Relaxed structures: Fe2Co3Al

In Fe2Co3Al, a fraction x of the Al atoms was replaced by Ga. Every composition used one cell of 12 atoms with 2 of these sites, and the atoms and the lattice relaxed.

Fe2Co3Al (P2/m), spin-polarized, relaxed in r2SCAN (VASP):
{"group": "P2/m", "cell": {"a": 4.002, "b": 2.845, "c": 6.333, "beta": 108.4}, "sites": [["Al", "1a", 0, 0, 0], ["Co", "1e", 0.5, 0.5, 0], ["Co", "2n", 0.1711, 0.5, 0.3422], ["Fe", "2m", 0.3352, 0, 0.6703]]}

Fe2Co3Al (P2/m), spin-polarized, relaxed in PBEsol (VASP):
{"group": "P2/m", "cell": {"a": 3.961, "b": 2.827, "c": 6.264, "beta": 108.42}, "sites": [["Al", "1a", 0, 0, 0], ["Co", "1e", 0.5, 0.5, 0], ["Co", "2n", 0.1706, 0.5, 0.3411], ["Fe", "2m", 0.3342, 0, 0.6685]]}

Fe4Co6AlGa (C2/m), spin-polarized, relaxed in PBEsol (VASP):
{"group": "C2/m", "cell": {"a": 7.931, "b": 5.656, "c": 6.27, "beta": 108.39}, "sites": [["Al", "2b", 0, 0.5, 0], ["Co", "4e", 0.25, 0.25, 0], ["Co", "8j", 0.0855, 0.2501, 0.3418], ["Fe", "4i", 0.1665, 0.5, 0.6677], ["Fe", "4i", 0.1675, 0, 0.6683], ["Ga", "2a", 0, 0, 0]]}

Fe2Co3Ga (P2/m), spin-polarized, relaxed in r2SCAN (VASP):
{"group": "P2/m", "cell": {"a": 4.004, "b": 2.855, "c": 6.338, "beta": 108.4}, "sites": [["Co", "1e", 0.5, 0.5, 0], ["Co", "2n", 0.1717, 0.5, 0.3434], ["Fe", "2m", 0.3347, 0, 0.6693], ["Ga", "1a", 0, 0, 0]]}

Fe2Co3Ga (P2/m), spin-polarized, relaxed in PBEsol (VASP):
{"group": "P2/m", "cell": {"a": 3.964, "b": 2.838, "c": 6.269, "beta": 108.38}, "sites": [["Co", "1e", 0.5, 0.5, 0], ["Co", "2n", 0.1712, 0.5, 0.3422], ["Fe", "2m", 0.3337, 0, 0.6674], ["Ga", "1a", 0, 0, 0]]}
